Relaxed structures: HfTe2

In HfTe2, one Hf atom in 9 was replaced by Y, Sb or W. All runs used one cell of 27 atoms, in which the atoms and the lattice relaxed.

Y substituting for Hf in HfTe2 (P-3m1), 1 in 9, relaxed in r2SCAN+rVV10 (VASP):
{"group": "R-3m", "cell": {"a": 12.032, "c": 20.2}, "sites": [["Hf", "6c", 0, 0, 0.3333], ["Hf", "18f", 0, 0.333, 0], ["Te", "18h", 0.0996, 0.5498, 0.5789], ["Te", "18h", 0.1109, 0.2217, 0.248], ["Te", "18h", 0.1109, 0.2219, 0.5808], ["Y", "3a", 0, 0, 0]]}

Y substituting for Hf in HfTe2 (P-3m1), 1 in 9, relaxed in rev-vdW-DF2 (VASP):
{"group": "R-3m", "cell": {"a": 11.924, "c": 19.984}, "sites": [["Hf", "6c", 0, 0, 0.3332], ["Hf", "18f", 0, 0.3333, 0], ["Te", "18h", 0.1003, 0.5501, 0.5766], ["Te", "18h", 0.1109, 0.2217, 0.5784], ["Te", "18h", 0.1109, 0.2218, 0.2453], ["Y", "3a", 0, 0, 0]]}

Sb substituting for Hf in HfTe2 (P-3m1), 1 in 9, relaxed in r2SCAN+rVV10 (VASP):
{"group": "R-3m", "cell": {"a": 12.055, "c": 20.098}, "sites": [["Hf", "6c", 0, 0, 0.3331], ["Hf", "18f", 0, 0.3347, 0], ["Sb", "3a", 0, 0, 0], ["Te", "18h", 0.0999, 0.5499, 0.58], ["Te", "18h", 0.1105, 0.2211, 0.2472], ["Te", "18h", 0.1108, 0.2215, 0.5805]]}

Sb substituting for Hf in HfTe2 (P-3m1), 1 in 9, relaxed in rev-vdW-DF2 (VASP):
{"group": "R-3m", "cell": {"a": 11.969, "c": 19.884}, "sites": [["Hf", "6c", 0, 0, 0.3331], ["Hf", "18f", 0, 0.3354, 0], ["Sb", "3a", 0, 0, 0], ["Te", "18h", 0.0986, 0.5493, 0.5776], ["Te", "18h", 0.1104, 0.2208, 0.2447], ["Te", "18h", 0.1108, 0.2216, 0.5782]]}

W substituting for Hf in HfTe2 (P-3m1), 1 in 9, relaxed in r2SCAN+rVV10 (VASP):
{"group": "R-3m", "cell": {"a": 11.731, "c": 20.424}, "sites": [["Hf", "6c", 0, 0, 0.3332], ["Hf", "18f", 0, 0.329, 0], ["Te", "18h", 0.1071, 0.2143, 0.9141], ["Te", "18h", 0.11, 0.555, 0.914], ["Te", "18h", 0.1102, 0.5551, 0.2465], ["W", "3a", 0, 0, 0]]}

W substituting for Hf in HfTe2 (P-3m1), 1 in 9, relaxed in rev-vdW-DF2 (VASP):
{"group": "R-3m", "cell": {"a": 11.629, "c": 20.118}, "sites": [["Hf", "6c", 0, 0, 0.3337], ["Hf", "18f", 0, 0.3288, 0], ["Te", "18h", 0.1073, 0.2146, 0.9112], ["Te", "18h", 0.11, 0.555, 0.9114], ["Te", "18h", 0.1101, 0.5551, 0.2437], ["W", "3a", 0, 0, 0]]}
